Relaxed structures: HfSiO4

Films of HfSiO4 with (110) faces were cut to different thicknesses. Each has the bulk's composition, and bare surfaces. Indices refer to the conventional cell of the ordered crystal (F-43m). The in-plane lattice was held at the bulk's, and all atoms relaxed.

HfSiO4 (F-43m), relaxed in PBE (GPAW):
{"group": "F-43m", "cell": {"a": 8.293}, "sites": [["Hf", "4c", 0.25, 0.25, 0.25], ["O", "16e", 0.1143, 0.1143, 0.3857], ["Si", "4b", 0, 0, 0.5]]}

The (110) surface of HfSiO4 (F-43m), 8.7 Å film, relaxed in PBE (GPAW):
18
Lattice="5.8641 0 0 0 8.2931 0 0 0 21.497" pbc="T T F"
O 1.466 4.97 6.374
Si 1.466 4.239 7.749
Hf 4.398 2.165 7.913
O 0.129 3.168 7.964
O 2.803 3.168 7.964
O 1.466 5.095 9.174
O 4.398 0.945 9.398
Hf 1.466 6.208 10.749
O 3.053 7.366 10.749
O 5.743 7.366 10.749
Si 4.398 8.273 10.749
O 4.398 0.945 12.099
O 1.466 5.095 12.323
O 0.129 3.168 13.533
O 2.803 3.168 13.533
Hf 4.398 2.165 13.584
Si 1.466 4.239 13.748
O 1.466 4.97 15.123

The (110) surface of HfSiO4 (F-43m), 11.7 Å film, relaxed in PBE (GPAW):
24
Lattice="5.8641 0 0 0 8.2931 0 0 0 24.4119" pbc="T T F"
O 1.466 5.138 6.672
Hf 4.398 2.155 7.859
Si 1.466 4.235 7.943
O 0.13 3.15 8.026
O 2.802 3.15 8.026
O 4.398 0.757 9.167
O 1.466 4.92 9.465
Si 4.398 8.288 10.651
O 3.057 7.363 10.756
O 5.74 7.363 10.756
Hf 1.466 6.231 10.877
O 4.398 1.154 11.807
O 1.466 5.3 12.605
Hf 4.398 2.085 13.534
O 0.124 3.217 13.656
O 2.808 3.217 13.656
Si 1.466 4.142 13.76
O 4.398 0.773 14.947
O 1.466 4.903 15.245
O 3.062 7.296 16.386
O 5.734 7.296 16.386
Si 4.398 0.089 16.469
Hf 1.466 6.302 16.553
O 4.398 0.992 17.74
